Relaxed structures: Sc5Ag4In

Biaxial strain was applied to Sc5Ag4In in the (001) plane. Positive strain is tensile. The atoms and the rest of the lattice relaxed, so that the only stress is the imposed one.

Sc5Ag4In (P4/mmm), relaxed in PBEsol (GPAW):
{"group": "P4/mmm", "cell": {"a": 3.394, "c": 17.183}, "sites": [["Ag", "2h", 0.5, 0.5, 0.097], ["Ag", "2h", 0.5, 0.5, 0.2935], ["In", "1d", 0.5, 0.5, 0.5], ["Sc", "1a", 0, 0, 0], ["Sc", "2g", 0, 0, 0.1954], ["Sc", "2g", 0, 0, 0.3901]]}

Sc5Ag4In (P4/mmm), relaxed in vdW-DF3-opt1 (Quantum ESPRESSO):
{"group": "P4/mmm", "cell": {"a": 3.395, "c": 17.18}, "sites": [["Ag", "2h", 0.5, 0.5, 0.0972], ["Ag", "2h", 0.5, 0.5, 0.2932], ["In", "1d", 0.5, 0.5, 0.5], ["Sc", "1a", 0, 0, 0], ["Sc", "2g", 0, 0, 0.1952], ["Sc", "2g", 0, 0, 0.3899]]}

Sc5Ag4In (P4/mmm), +0.75% biaxial strain in the (001) plane, relaxed in r2SCAN (VASP):
{"group": "P4/mmm", "cell": {"a": 3.459, "c": 17.227}, "sites": [["Ag", "2h", 0.5, 0.5, 0.0969], ["Ag", "2h", 0.5, 0.5, 0.2938], ["In", "1d", 0.5, 0.5, 0.5], ["Sc", "1a", 0, 0, 0], ["Sc", "2g", 0, 0, 0.1956], ["Sc", "2g", 0, 0, 0.3898]]}

Sc5Ag4In (P4/mmm), +0.75% biaxial strain in the (001) plane, relaxed in PBEsol (GPAW):
{"group": "P4/mmm", "cell": {"a": 3.419, "c": 17.019}, "sites": [["Ag", "2h", 0.5, 0.5, 0.0971], ["Ag", "2h", 0.5, 0.5, 0.2942], ["In", "1d", 0.5, 0.5, 0.5], ["Sc", "1a", 0, 0, 0], ["Sc", "2g", 0, 0, 0.1957], ["Sc", "2g", 0, 0, 0.3904]]}

Sc5Ag4In (P4/mmm), +0.75% biaxial strain in the (001) plane, relaxed in vdW-DF3-opt1 (Quantum ESPRESSO):
{"group": "P4/mmm", "cell": {"a": 3.421, "c": 17.016}, "sites": [["Ag", "2h", 0.5, 0.5, 0.0974], ["Ag", "2h", 0.5, 0.5, 0.2938], ["In", "1d", 0.5, 0.5, 0.5], ["Sc", "1a", 0, 0, 0], ["Sc", "2g", 0, 0, 0.1955], ["Sc", "2g", 0, 0, 0.3902]]}

Sc5Ag4In (P4/mmm), +1.5% biaxial strain in the (001) plane, relaxed in r2SCAN (VASP):
{"group": "P4/mmm", "cell": {"a": 3.485, "c": 17.065}, "sites": [["Ag", "2h", 0.5, 0.5, 0.0972], ["Ag", "2h", 0.5, 0.5, 0.2946], ["In", "1d", 0.5, 0.5, 0.5], ["Sc", "1a", 0, 0, 0], ["Sc", "2g", 0, 0, 0.1959], ["Sc", "2g", 0, 0, 0.3903]]}

Sc5Ag4In (P4/mmm), +1.5% biaxial strain in the (001) plane, relaxed in PBEsol (GPAW):
{"group": "P4/mmm", "cell": {"a": 3.444, "c": 16.856}, "sites": [["Ag", "2h", 0.5, 0.5, 0.0974], ["Ag", "2h", 0.5, 0.5, 0.2949], ["In", "1d", 0.5, 0.5, 0.5], ["Sc", "1a", 0, 0, 0], ["Sc", "2g", 0, 0, 0.196], ["Sc", "2g", 0, 0, 0.3908]]}

Sc5Ag4In (P4/mmm), +1.5% biaxial strain in the (001) plane, relaxed in vdW-DF3-opt1 (Quantum ESPRESSO):
{"group": "P4/mmm", "cell": {"a": 3.446, "c": 16.866}, "sites": [["Ag", "2h", 0.5, 0.5, 0.0972], ["Ag", "2h", 0.5, 0.5, 0.2936], ["In", "1d", 0.5, 0.5, 0.5], ["Sc", "1a", 0, 0, 0], ["Sc", "2g", 0, 0, 0.1955], ["Sc", "2g", 0, 0, 0.3903]]}

Sc5Ag4In (P4/mmm), +2.25% biaxial strain in the (001) plane, relaxed in r2SCAN (VASP):
{"group": "P4/mmm", "cell": {"a": 3.511, "c": 16.908}, "sites": [["Ag", "2h", 0.5, 0.5, 0.0976], ["Ag", "2h", 0.5, 0.5, 0.2953], ["In", "1d", 0.5, 0.5, 0.5], ["Sc", "1a", 0, 0, 0], ["Sc", "2g", 0, 0, 0.1962], ["Sc", "2g", 0, 0, 0.3908]]}

Sc5Ag4In (P4/mmm), +2.25% biaxial strain in the (001) plane, relaxed in PBEsol (GPAW):
{"group": "P4/mmm", "cell": {"a": 3.47, "c": 16.697}, "sites": [["Ag", "2h", 0.5, 0.5, 0.0978], ["Ag", "2h", 0.5, 0.5, 0.2956], ["In", "1d", 0.5, 0.5, 0.5], ["Sc", "1a", 0, 0, 0], ["Sc", "2g", 0, 0, 0.1963], ["Sc", "2g", 0, 0, 0.3913]]}

Sc5Ag4In (P4/mmm), +2.25% biaxial strain in the (001) plane, relaxed in vdW-DF3-opt1 (Quantum ESPRESSO):
{"group": "P4/mmm", "cell": {"a": 3.472, "c": 16.701}, "sites": [["Ag", "2h", 0.5, 0.5, 0.0976], ["Ag", "2h", 0.5, 0.5, 0.2955], ["In", "1d", 0.5, 0.5, 0.5], ["Sc", "1a", 0, 0, 0], ["Sc", "2g", 0, 0, 0.1962], ["Sc", "2g", 0, 0, 0.3911]]}

Sc5Ag4In (P4/mmm), +2.25% biaxial strain in the (001) plane, other dimensions held, relaxed in r2SCAN (VASP):
{"group": "P4/mmm", "cell": {"a": 3.511, "c": 17.387}, "sites": [["Ag", "2h", 0.5, 0.5, 0.0968], ["Ag", "2h", 0.5, 0.5, 0.2937], ["In", "1d", 0.5, 0.5, 0.5], ["Sc", "1a", 0, 0, 0], ["Sc", "2g", 0, 0, 0.1956], ["Sc", "2g", 0, 0, 0.3895]]}

Sc5Ag4In (P4/mmm), +2.25% biaxial strain in the (001) plane, other dimensions held, relaxed in PBEsol (GPAW):
{"group": "P4/mmm", "cell": {"a": 3.47, "c": 17.184}, "sites": [["Ag", "2h", 0.5, 0.5, 0.097], ["Ag", "2h", 0.5, 0.5, 0.294], ["In", "1d", 0.5, 0.5, 0.5], ["Sc", "1a", 0, 0, 0], ["Sc", "2g", 0, 0, 0.1956], ["Sc", "2g", 0, 0, 0.39]]}

Sc5Ag4In (P4/mmm), +2.25% biaxial strain in the (001) plane, other dimensions held, relaxed in vdW-DF3-opt1 (Quantum ESPRESSO):
{"group": "P4/mmm", "cell": {"a": 3.472, "c": 17.178}, "sites": [["Ag", "2h", 0.5, 0.5, 0.0973], ["Ag", "2h", 0.5, 0.5, 0.2936], ["In", "1d", 0.5, 0.5, 0.5], ["Sc", "1a", 0, 0, 0], ["Sc", "2g", 0, 0, 0.1954], ["Sc", "2g", 0, 0, 0.3898]]}
